Computed properties of Ru4PtGa5 (P4/mmm)

Ru4PtGa5 was derived from Ru4AuGa5 (P4/mmm) by replacing Au by Pt.

Our DFT code relaxed the cell in r2SCAN, with our DFT code's soft PAW datasets, plane waves to 500 eV, Gaussian smearing of 0.1 eV. That geometry also served for the hybrid HSE06 (our DFT code). A copy was also relaxed with PBEsol (our DFT code) and the machine-learned potential PET-MAD-S 1.6.

Computing times, on virtual CPUs of a shared AMD EPYC server
Method | k-points | One run
r2SCAN (our DFT code) | 10×10×2 | 60 s on 1 CPU
r2SCAN (VASP) | 10×10×2 | not given
PBEsol (our DFT code) | 10×10×2 | 27 s on 1 CPU
r2SCAN+SOC (our DFT code) | 10×10×2 | 65 s on 2 CPUs
HSE06 (our DFT code) | 10×10×2 | 70 s on 6 CPUs
HISS (our DFT code) | 10×10×2 | 42 s on 6 CPUs
PET-MAD-S 1.6 | n/a | under 1 s on 1 CPU
One run is the wall time to compute the 10-atom cell from scratch, at fixed geometry with those k-points, plus any analysis of its bands, orbitals and charges, which differs between methods.

HSE06 tends to make a metal's bands too wide and its moments too large, so a GGA is often nearer to measurement. The density of states is a broadened average over interpolated bands, and can be 20% or more from the value at the Fermi level itself.

The crystal is tetragonal (P4/mmm). Its primitive cell in extended XYZ format, in Å:
10
Lattice="3.0268 0 0 0 3.0268 0 0 0 14.952" pbc="T T T"
Ga 1.513 1.513 7.476
Ga 1.513 1.513 1.627
Ga 1.513 1.513 13.325
Ga 1.513 1.513 4.518
Ga 1.513 1.513 10.434
Ru 0 0 2.994
Ru 0 0 11.958
Ru 0 0 5.984
Ru 0 0 8.968
Pt 0 0 0

At 0 K, PBEsol finds no imaginary vibration at the zone centre.

Property | r2SCAN | HSE06 | PBEsol | PET-MAD-S 1.6
Formation energy (eV/atom) | −0.402 | n/a | −0.381 | −0.409
Volume per atom (Å³) | 13.70 | n/a | 13.58 | 13.70
Bulk modulus (GPa) | n/a | n/a | 221 | 187
Density of states at E_F (states/eV per atom) | 0.65 | 0.42 | 0.70 | n/a
Shear modulus (GPa) | n/a | n/a | 82 | 73
Debye temperature from elasticity (K) | n/a | n/a | 373 | 351
Highest phonon at Γ (cm⁻¹) | n/a | n/a | 230 | 233

It has no band gap in r2SCAN, and the states at the Fermi level are mainly Ru d. It has none in HSE06 or HISS either.